LaCoNiSi2 (I-4m2)

LaCoNiSi2 was modelled from LaFeRhSi2 (I-4m2) by replacing Rh by Mn, then replacing Mn by Ni, then replacing Fe by Co.

The geometry is from r2SCAN (500 eV cutoff) under symmetry constraints. Values from the hybrid HSE06 and PBEsol follow a separate relaxation.

Computing times, on virtual CPUs of a shared Intel Xeon server
Method | k-points | One run
r2SCAN | 9×9×9 | 2.4 min on 2 CPUs
PBEsol | 9×9×9 | 2.2 min on 1 CPU
r2SCAN+rVV10 | 9×9×9 | 3.3 min on 1 CPU
HSEsol | 7×7×7 | 4 min on 4 CPUs
HSE06 | 7×7×7 | 2.9 min on 6 CPUs
One run is the wall time to compute the 5-atom cell from scratch, at fixed geometry with those k-points, plus any analysis of its bands, orbitals and charges, which differs between methods.

r2SCAN tends to overstate a metal's moments. HSE06 tends to make a metal's bands too wide and its moments too large, so a GGA is often nearer to measurement. Bulk LaCoNiSi2 was computed with parallel spins. At its relaxed geometry under PBEsol, the lower of two antiparallel starts ends within 15 meV per magnetic atom, so the true order is left open. That test may not hold for r2SCAN, which finds much larger moments.

data_LaCoNiSi2
_symmetry_space_group_name_H-M 'I-4m2'
_symmetry_Int_Tables_number 119
_cell_length_a 4.08
_cell_length_b 4.08
_cell_length_c 9.796
_cell_angle_alpha 90
_cell_angle_beta 90
_cell_angle_gamma 90
loop_
_atom_site_label
_atom_site_fract_x
_atom_site_fract_y
_atom_site_fract_z
Si1 0 0 0.3643
Co1 0.5 0 0.25
Ni1 0 0.5 0.25
La1 0 0 0

Property | r2SCAN | HSE06 | PBEsol
Formation energy (eV/atom) | −0.736 | −0.791 | −0.779
Spin moment per atom (μB) | 0.31 | 0.35 | 0.21
Volume per atom (Å³) | 16.31 | 16.39 | 15.78
Bulk modulus (GPa) | n/a | 117 | 131

It has no band gap in r2SCAN, and the states at the Fermi level are mainly La d, Co d and Si p. It has none in HSEsol or HSE06 either.

At 0 K, r2SCAN finds no imaginary vibration at the zone centre.